Relaxed structures: LiScS2

In LiScS2, every Li atom was replaced by Rb or Ag. Each began in the structure of LiScS2, and the atoms and the lattice relaxed within its symmetry.

LiScS2 (R-3m), relaxed in WC (ABINIT):
{"group": "R-3m", "cell": {"a": 3.652, "c": 18.015}, "sites": [["Li", "3a", 0, 0, 0], ["S", "6c", 0, 0, 0.2473], ["Sc", "3b", 0, 0, 0.5]]}

LiScS2 (R-3m), relaxed in r2SCAN (GPAW):
{"group": "R-3m", "cell": {"a": 3.694, "c": 18.27}, "sites": [["Li", "3a", 0, 0, 0], ["S", "6c", 0, 0, 0.2464], ["Sc", "3b", 0, 0, 0.5]]}

RbScS2 (R-3m), relaxed in WC (ABINIT):
{"group": "R-3m", "cell": {"a": 3.809, "c": 22.473}, "sites": [["Rb", "3a", 0, 0, 0], ["S", "6c", 0, 0, 0.2282], ["Sc", "3b", 0, 0, 0.5]]}
